Relaxed structures: Ir5InGa4

Films of Ir5InGa4 were cut with (110) or (101) faces. Each has the bulk's composition, and bare surfaces. Indices refer to the conventional cell of the ordered crystal (P4/mmm). On the cubic axes of the simpler crystal in which Ga and In aren't told apart, (110) is of the type {110} and (101) is of the type {510}. The in-plane lattice was held at the bulk's, and all atoms relaxed.

Ir5InGa4 (P4/mmm), relaxed in PBEsol:
{"group": "P4/mmm", "cell": {"a": 2.989, "c": 16.047}, "sites": [["Ga", "2h", 0.5, 0.5, 0.0959], ["Ga", "2h", 0.5, 0.5, 0.2892], ["In", "1d", 0.5, 0.5, 0.5], ["Ir", "1a", 0, 0, 0], ["Ir", "2g", 0, 0, 0.1893], ["Ir", "2g", 0, 0, 0.3795]]}

The (110) surface of Ir5InGa4 (P4/mmm), 8.5 Å film, relaxed in r2SCAN:
40
Lattice="16.1254 0 0 0 4.2334 0 0 0 19.3397" pbc="T T F"
Ga 1.512 0 6.249
Ga 14.614 0 6.249
Ga 4.594 0 6.33
In 8.063 0 6.271
Ga 11.532 0 6.33
Ir 0 2.117 6.576
Ir 3.037 2.117 6.598
Ir 6.066 2.117 6.615
Ir 10.059 2.117 6.615
Ir 13.088 2.117 6.598
Ga 1.515 2.117 8.587
Ga 4.601 2.117 8.619
In 8.063 2.117 8.561
Ga 11.524 2.117 8.619
Ga 14.61 2.117 8.587
Ir 0 0 8.656
Ir 3.014 0 8.659
Ir 6.093 0 8.661
Ir 10.033 0 8.661
Ir 13.111 0 8.659
Ga 4.601 0 10.72
Ga 11.524 0 10.72
Ir 0 2.117 10.684
Ir 3.014 2.117 10.68
Ir 6.093 2.117 10.678
Ir 10.033 2.117 10.678
Ir 13.111 2.117 10.68
Ga 1.515 0 10.753
In 8.063 0 10.778
Ga 14.61 0 10.753
Ir 3.037 0 12.742
Ir 6.066 0 12.725
Ir 10.059 0 12.725
Ir 13.088 0 12.742
Ir 0 0 12.763
Ga 4.594 2.117 13.009
Ga 11.532 2.117 13.009
Ga 1.512 2.117 13.09
In 8.063 2.117 13.068
Ga 14.614 2.117 13.09

The (110) surface of Ir5InGa4 (P4/mmm), 8.5 Å film, relaxed in PBEsol:
40
Lattice="16.0475 0 0 0 4.2264 0 0 0 19.3397" pbc="T T F"
Ga 1.516 0 6.267
Ga 4.588 0 6.33
In 8.024 0 6.276
Ga 11.459 0 6.33
Ga 14.532 0 6.267
Ir 0 2.113 6.591
Ir 3.037 2.113 6.61
Ir 6.052 2.113 6.625
Ir 9.996 2.113 6.625
Ir 13.01 2.113 6.61
Ga 1.515 2.113 8.596
Ga 4.591 2.113 8.628
In 8.024 2.113 8.566
Ga 11.457 2.113 8.628
Ga 14.533 2.113 8.596
Ir 0 0 8.655
Ir 3.014 0 8.657
Ir 6.086 0 8.661
Ir 9.961 0 8.661
Ir 13.034 0 8.657
Ga 1.515 0 10.744
Ga 4.591 0 10.711
Ga 11.457 0 10.711
Ga 14.533 0 10.744
Ir 0 2.113 10.685
Ir 3.014 2.113 10.683
Ir 6.086 2.113 10.679
Ir 9.961 2.113 10.679
Ir 13.034 2.113 10.683
In 8.024 0 10.774
Ir 0 0 12.748
Ir 3.037 0 12.73
Ir 6.052 0 12.715
Ir 9.996 0 12.715
Ir 13.01 0 12.73
Ga 4.588 2.113 13.01
Ga 11.459 2.113 13.01
Ga 1.516 2.113 13.072
In 8.024 2.113 13.064
Ga 14.532 2.113 13.072

The (101) surface of Ir5InGa4 (P4/mmm), 11.8 Å film, relaxed in r2SCAN:
40
Lattice="16.4009 0 0 0 2.9935 0 0 0 24.1884" pbc="T T F"
Ga 0.532 1.497 6.33
Ga 3.893 1.497 6.692
Ir 9.59 0 7.116
In 7.388 1.497 7.247
Ir 12.346 0 7.551
Ir 15.468 0 7.685
Ir 2.108 0 7.789
Ir 5.227 0 8.155
Ga 10.697 1.497 8.72
Ga 13.781 1.497 8.869
Ga 0.429 1.497 9.216
Ga 3.547 1.497 9.492
Ir 9.176 0 10.113
Ir 12.184 0 10.426
In 6.922 1.497 10.432
Ir 15.144 0 10.613
Ir 1.762 0 10.812
Ir 4.744 0 11.124
Ga 10.433 1.497 11.693
Ga 13.513 1.497 11.99
Ga 0.14 1.497 12.198
Ga 3.219 1.497 12.495
Ir 8.908 0 13.064
Ir 11.89 0 13.377
Ir 14.909 0 13.575
Ir 1.468 0 13.762
In 6.73 1.497 13.756
Ir 4.477 0 14.075
Ga 10.105 1.497 14.697
Ga 13.223 1.497 14.972
Ga 16.272 1.497 15.32
Ga 2.955 1.497 15.468
Ir 8.425 0 16.033
Ir 11.544 0 16.399
Ir 14.585 0 16.503
Ir 1.306 0 16.637
In 6.264 1.497 16.941
Ir 4.062 0 17.072
Ga 9.759 1.497 17.496
Ga 13.121 1.497 17.858

The (101) surface of Ir5InGa4 (P4/mmm), 11.8 Å film, relaxed in PBEsol:
40
Lattice="16.3234 0 0 0 2.9885 0 0 0 24.1884" pbc="T T F"
Ga 0.873 1.494 6.462
Ir 9.727 0 6.951
Ga 4.173 1.494 7.028
Ir 12.599 0 7.42
In 7.582 1.494 7.458
Ir 15.644 0 7.726
Ir 2.352 0 8.029
Ga 10.912 1.494 8.489
Ir 5.473 0 8.56
Ga 13.915 1.494 8.844
Ga 0.603 1.494 9.332
Ir 9.239 0 9.787
Ga 3.735 1.494 9.819
Ir 12.221 0 10.293
Ir 15.178 0 10.633
In 7.065 1.494 10.562
Ir 1.889 0 10.99
Ga 10.395 1.494 11.444
Ir 4.907 0 11.531
Ga 13.446 1.494 11.913
Ga 0.141 1.494 12.275
Ir 8.68 0 12.657
Ga 3.192 1.494 12.744
Ir 11.698 0 13.199
Ir 14.732 0 13.555
In 6.522 1.494 13.626
Ir 1.367 0 13.896
Ir 4.349 0 14.401
Ga 9.853 1.494 14.37
Ga 12.985 1.494 14.856
Ga 15.996 1.494 15.345
Ir 8.114 0 15.629
Ga 2.675 1.494 15.7
Ir 11.236 0 16.159
Ir 14.267 0 16.463
In 6.005 1.494 16.731
Ir 0.988 0 16.768
Ir 3.861 0 17.237
Ga 9.414 1.494 17.16
Ga 12.715 1.494 17.726
